Relaxed structures: Sn2S3Se

One point defect at a time was put into Sn2S3Se: Se vacancy; Kr interstitial. The perfect cell has 24 atoms. Its lattice was held, and the atoms relaxed.

A neutral Se vacancy in Sn2S3Se (P3m1), 24-atom cell, relaxed in r2SCAN+D3(BJ) (VASP):
23
Lattice="3.6995 -6.4078 0 -7.3991 0 0 0 0 -12.0595" pbc="T T T"
S 0.046 -6.345 -12.057
S -1.771 -3.198 -12.057
Sn 1.859 -5.156 -10.871
Sn 0.165 -2.223 -10.871
Sn -1.842 -5.337 -10.618
Sn -3.442 -1.989 -10.097
Se 0.008 -4.269 -9.052
Se -3.851 -4.517 -8.999
Se -5.836 -1.079 -8.999
S -1.899 -3.226 -5.969
S 1.81 -3.228 -5.962
S -3.741 -0.034 -5.969
S -0.061 -0.037 -5.945
Sn -3.745 -4.298 -4.509
Sn -0.043 -4.298 -4.52
Sn -5.594 -1.097 -4.509
Sn -1.893 -1.095 -4.494
S -1.889 -5.364 -3.07
S 1.8 -5.355 -3.06
S -3.733 -2.157 -3.064
S -0.036 -2.174 -3.06
S -0.007 -0.006 -0.083
S -5.228 -3.02 -0.015

A neutral Se vacancy in Sn2S3Se (P3m1), 24-atom cell, relaxed in rev-vdW-DF2 (VASP):
23
Lattice="3.7282 -6.4575 0 -7.4565 0 0 0 0 -11.9169" pbc="T T T"
Sn 1.877 -5.198 -10.748
Sn 0.167 -2.236 -10.748
Sn -1.854 -5.377 -10.496
Sn -3.479 -2.01 -9.979
Se 0.014 -4.299 -8.905
Se -3.88 -4.56 -8.847
Se -5.888 -1.083 -8.847
S -1.919 -3.25 -5.936
S 1.826 -3.252 -5.928
S -3.773 -0.04 -5.936
S -0.071 -0.043 -5.905
Sn -0.044 -4.332 -4.469
Sn -3.777 -4.333 -4.448
Sn -5.639 -1.107 -4.448
Sn -1.909 -1.104 -4.429
S -1.902 -5.405 -2.992
S 1.808 -5.391 -2.979
S -3.759 -2.172 -2.982
S -0.035 -2.199 -2.979
S 0 -0.002 -0.133
S 0.049 -6.393 -0.042
S -1.783 -3.221 -0.042
S -5.254 -3.035 -0.044

A neutral Kr interstitial in Sn2S3Se (P3m1), 24-atom cell, relaxed in r2SCAN+D3(BJ) (VASP):
{"group": "P3m1", "cell": {"a": 7.399, "c": 12.059}, "sites": [["Kr", "1a", 0, 0, 0.6079], ["S", "1a", 0, 0, 0.2374], ["S", "1c", "2/3", "1/3", 0.0281], ["S", "1c", "2/3", "1/3", 0.4753], ["S", "3d", 0.1645, 0.329, 0.0259], ["S", "3d", 0.18, 0.3601, 0.4605], ["S", "3d", 0.5067, 0.0134, 0.228], ["Se", "1b", "1/3", "2/3", 0.7746], ["Se", "3d", 0.348, 0.174, 0.7779], ["Sn", "1a", 0, 0, 0.9013], ["Sn", "1b", "1/3", "2/3", 0.3292], ["Sn", "3d", 0.0007, 0.5003, 0.9104], ["Sn", "3d", 0.3355, 0.1678, 0.3529]]}

A neutral Kr interstitial in Sn2S3Se (P3m1), 24-atom cell, relaxed in rev-vdW-DF2 (VASP):
{"group": "P3m1", "cell": {"a": 7.456, "c": 11.917}, "sites": [["Kr", "1a", 0, 0, 0.6057], ["S", "1a", 0, 0, 0.2363], ["S", "1c", "2/3", "1/3", 0.0307], ["S", "1c", "2/3", "1/3", 0.4807], ["S", "3d", 0.1643, 0.3286, 0.0292], ["S", "3d", 0.1823, 0.3646, 0.4639], ["S", "3d", 0.5076, 0.0152, 0.2254], ["Se", "1b", "1/3", "2/3", 0.77], ["Se", "3d", 0.3497, 0.1749, 0.7737], ["Sn", "1a", 0, 0, 0.9003], ["Sn", "1b", "1/3", "2/3", 0.3269], ["Sn", "3d", 0.001, 0.5005, 0.9098], ["Sn", "3d", 0.3359, 0.1679, 0.3546]]}
